Pb3As2O8 (C2)

This crystal was derived from Pb3V2O8 (C2) by replacing V by As.

The geometry is from r2SCAN (VASP, 520 eV cutoff) under symmetry constraints. Single-point runs followed with the hybrid HSE06 (VASP). Values from PBEsol (VASP) follow a separate relaxation.

Computing times, on virtual CPUs of a shared server
Method | k-points | One run
r2SCAN (VASP) | 5×5×4 | not given
r2SCAN (GPAW) | 5×5×4 | 23 min on 8 CPUs
PBEsol (VASP) | 5×5×4 | not given
mBJ (VASP) | 5×5×4 | not given
HSE06 (VASP) | 3×3×2 | not given
One run is the wall time to compute the 13-atom cell from scratch, at fixed geometry with those k-points, plus any analysis of its bands, orbitals and charges, which differs between methods.

The HSE06 k-mesh misses a band edge, which was reached by a step of 0.09 eV along the r2SCAN bands. Spin-orbit coupling is left out of the properties listed below, though the crystal holds Pb. In r2SCAN, the conduction edge lies off the points of symmetry and was only roughly located, which at times puts the electron mass 10% or more off.

The crystal is monoclinic (C2). Its primitive cell in fractional coordinates:
a, b, c = 5.659, 5.659, 7.496 Å; α, β, γ = 111.01°, 111.01°, 67.4°
O 0.3247 0.2244 0.9636
O 0.7756 0.6753 0.0364
O 0.243 0.3417 0.3224
O 0.6583 0.757 0.6776
O 0.3352 0.7364 0.2376
O 0.6932 0.2542 0.7111
O 0.7458 0.3068 0.2889
O 0.2636 0.6648 0.7624
As 0.4087 0.4018 0.2008
As 0.5982 0.5913 0.7992
Pb 0.8386 0.714 0.3762
Pb 0.286 0.1614 0.6238
Pb 0.0056 0.9944 0

As has 4 O at 1.70 to 1.71 Å.

At 0 K, the machine-learned potential PET-OMAD-S finds no imaginary vibration in a supercell of 52 atoms.

Property | r2SCAN | HSE06 | PBEsol
Band gap (eV) | 3.91 | 4.72 | 3.27
Formation energy (eV/atom) | −1.487 | n/a | −1.362
Volume per atom (Å³) | 15.39 | n/a | 15.19
Harmonic-mean electron mass (m_e) | 1.224 | n/a | 1.219

In r2SCAN the gap is nearly direct; the valence edge is mainly O p and Pb s; the conduction edge is mainly Pb p and O p.